Relaxed structures: Sr2ZnNAs

Films of Sr2ZnNAs with (010) faces were cut to different thicknesses. Each has the bulk's composition, and bare surfaces. Indices refer to the conventional cell of the ordered crystal (P21/m). The in-plane lattice was held at the bulk's, and all atoms relaxed.

The (010) surface of Sr2ZnNAs (P21/m), 4.0 Å film, relaxed in HSE06 (VASP):
10
Lattice="8.5897 -0.0073 0 -2.1382 6.5906 0 0 0 14.9992" pbc="T T F"
Sr 3.381 5.575 6.52
Sr -1.32 5.277 6.588
As 5.288 2.117 6.691
Zn 1.316 2.759 6.752
N 1.217 0.957 7.02
N 5.234 5.626 7.98
Zn 5.135 3.825 8.248
As 1.163 4.466 8.308
Sr 7.771 1.306 8.411
Sr 3.07 1.008 8.48

The (010) surface of Sr2ZnNAs (P21/m), 4.0 Å film, relaxed in PBEsol (VASP):
10
Lattice="8.5008 0.0007 0 -2.11 6.5086 0 0 0 14.9992" pbc="T T F"
Sr 3.339 5.461 6.515
As 5.24 2.073 6.647
Sr -1.284 5.199 6.577
Zn 1.279 2.754 6.784
N 1.197 0.956 7.021
N 5.194 5.554 7.978
Zn 5.111 3.755 8.216
Sr 7.675 1.31 8.422
As 1.151 4.436 8.352
Sr 3.052 1.049 8.484

The (010) surface of Sr2ZnNAs (P21/m), 4.0 Å film, relaxed in r2SCAN (VASP):
10
Lattice="8.6053 -0.0045 0 -2.14 6.5548 0 0 0 14.9992" pbc="T T F"
Sr -1.301 5.277 6.536
As 5.345 2.051 6.647
Sr 3.398 5.454 6.553
Zn 1.203 2.811 6.8
N 1.177 1.007 7
N 5.288 5.544 7.999
Zn 5.262 3.739 8.2
Sr 3.067 1.097 8.446
As 1.121 4.499 8.352
Sr 7.766 1.273 8.463

The (010) surface of Sr2ZnNAs (P21/m), 6.0 Å film, relaxed in HSE06 (VASP):
15
Lattice="8.5897 -0.0073 0 -2.1382 6.5906 0 0 0 16.9983" pbc="T T F"
Zn 2.383 2.02 5.846
As 4.705 2.698 6.155
N 1.112 0.962 6.643
Sr -1.476 5.259 6.603
Sr 3.347 5.655 6.636
Sr 2.844 1.113 8.499
Sr -0.464 1.608 8.499
Zn 4.765 3.683 8.499
As 1.067 4.6 8.499
N 5.081 5.65 8.499
N 1.112 0.962 10.356
Sr -1.476 5.259 10.395
Sr 3.347 5.655 10.363
As 4.705 2.698 10.843
Zn 2.383 2.02 11.153

The (010) surface of Sr2ZnNAs (P21/m), 6.0 Å film, relaxed in PBEsol (VASP):
15
Lattice="8.5008 0.0007 0 -2.11 6.5086 0 0 0 16.9983" pbc="T T F"
Zn 2.356 2.022 5.884
As 4.673 2.672 6.173
Sr -1.461 5.168 6.617
Sr 3.314 5.594 6.634
N 1.092 0.951 6.66
Sr 2.828 1.107 8.499
Sr -0.495 1.593 8.499
Zn 4.716 3.644 8.499
As 1.085 4.513 8.499
N 5.05 5.597 8.499
N 1.092 0.951 10.339
Sr -1.461 5.168 10.382
Sr 3.314 5.594 10.365
As 4.673 2.672 10.825
Zn 2.356 2.022 11.114

The (010) surface of Sr2ZnNAs (P21/m), 6.0 Å film, relaxed in r2SCAN (VASP):
15
Lattice="8.6053 -0.0045 0 -2.14 6.5548 0 0 0 16.9983" pbc="T T F"
Zn 2.42 1.984 5.831
As 4.726 2.665 6.172
N 1.109 0.979 6.623
Sr -1.478 5.22 6.587
Sr 3.331 5.615 6.627
Sr 2.835 1.154 8.499
Sr -0.49 1.61 8.499
Zn 4.799 3.674 8.499
As 1.047 4.595 8.499
N 5.105 5.625 8.499
N 1.109 0.979 10.376
Sr -1.478 5.22 10.411
Sr 3.331 5.615 10.372
As 4.726 2.665 10.826
Zn 2.42 1.984 11.167

The (010) surface of Sr2ZnNAs (P21/m), 8.0 Å film, relaxed in HSE06 (VASP):
20
Lattice="8.5897 -0.0073 0 -2.1382 6.5906 0 0 0 18.9975" pbc="T T F"
As 5.299 2.256 6.558
Zn 1.163 2.65 6.563
Sr -1.439 5.13 6.58
Sr 3.591 5.362 6.663
N 1.045 0.857 6.815
As 1.127 4.412 8.216
Sr 2.92 1.082 8.427
Sr 7.81 1.261 8.495
N 5.222 5.43 8.494
Zn 5.235 3.503 8.595
Zn 1.217 3.08 10.403
N 1.23 1.154 10.504
Sr -1.358 5.322 10.503
Sr 3.532 5.501 10.57
As 5.325 2.172 10.782
N 5.406 5.726 12.183
Sr 2.861 1.222 12.334
Sr 7.891 1.453 12.417
Zn 5.288 3.933 12.435
As 1.153 4.327 12.439

The (010) surface of Sr2ZnNAs (P21/m), 8.0 Å film, relaxed in PBEsol (VASP):
20
Lattice="8.5008 0.0007 0 -2.11 6.5086 0 0 0 18.9975" pbc="T T F"
As 5.236 2.226 6.562
Zn 1.18 2.65 6.613
Sr -1.395 5.051 6.599
Sr 3.55 5.278 6.658
N 1.051 0.859 6.838
As 1.132 4.376 8.282
Sr 2.908 1.093 8.469
Sr 7.725 1.273 8.501
N 5.189 5.375 8.483
Zn 5.191 3.465 8.587
Zn 1.2 3.044 10.411
N 1.201 1.134 10.515
Sr -1.334 5.236 10.496
Sr 3.483 5.416 10.529
As 5.259 2.133 10.715
N 5.339 5.65 12.16
Sr 2.841 1.231 12.339
Sr 7.785 1.458 12.399
Zn 5.21 3.86 12.384
As 1.155 4.283 12.435

The (010) surface of Sr2ZnNAs (P21/m), 8.0 Å film, relaxed in r2SCAN (VASP):
20
Lattice="8.6053 -0.0045 0 -2.14 6.5548 0 0 0 18.9975" pbc="T T F"
As 5.322 2.236 6.556
Zn 1.156 2.683 6.6
Sr -1.42 5.103 6.565
Sr 3.594 5.319 6.648
N 1.053 0.887 6.807
As 1.132 4.41 8.262
Sr 2.933 1.116 8.44
Sr 7.819 1.272 8.501
N 5.251 5.398 8.486
Zn 5.27 3.483 8.573
Zn 1.195 3.067 10.425
N 1.214 1.152 10.511
Sr -1.353 5.278 10.496
Sr 3.532 5.434 10.558
As 5.333 2.141 10.736
N 5.413 5.663 12.191
Sr 2.871 1.231 12.349
Sr 7.885 1.447 12.433
Zn 5.31 3.868 12.398
As 1.143 4.314 12.442
